Orthorhombic Ge4S2SeTe from first principles

This crystal was built from Pb4S2SeTe (Pmmm; itself made from Pb2STe by substitution) by replacing Pb by Ge.

How was it computed?
Structure relaxed by r2SCAN in the program VASP. Relaxed separately: PBEsol (VASP) and the machine-learned potential SevenNet-0.

Computing times, on virtual CPUs of a shared server
Method | k-points | One run
r2SCAN (VASP) | 10×7×5 | 3.4 min on 4 CPUs
PBEsol (VASP) | 10×7×5 | 4 min on 1 CPU
SevenNet-0 | n/a | under 1 s on 1 CPU
One run is the wall time to compute the 8-atom cell from scratch, at fixed geometry with those k-points, plus any analysis of its bands, orbitals and charges, which differs between methods.

A machine-learned potential finds that this structure, once disturbed, distorts and gains at least 61 meV per atom. The formation energy's elemental references include the S8 molecule.

What does the calculation predict?
Property | Method and value
Formation energy (eV/atom) | r2SCAN gives −0.047, PBEsol gives −0.155, SevenNet-0 gives −0.102
Volume per atom (Å³) | r2SCAN gives 22.14, PBEsol gives 21.48, SevenNet-0 gives 22.91

It has no band gap in r2SCAN.

What is known of its stability?
At 0 K, SevenNet-0 finds it unstable, with imaginary vibration at the zone centre (down to 174i cm⁻¹).

Where are the atoms?
The crystal is orthorhombic (Pmmm). Its primitive cell in extended XYZ format, in Å:
8
Lattice="3.9684 0 0 0 5.628 0 0 0 7.9306" pbc="T T T"
S 0 2.814 5.963
S 0 2.814 1.967
Se 1.984 0 0
Te 1.984 0 3.965
Ge 0 0 6.043
Ge 1.984 2.814 0
Ge 0 0 1.887
Ge 1.984 2.814 3.965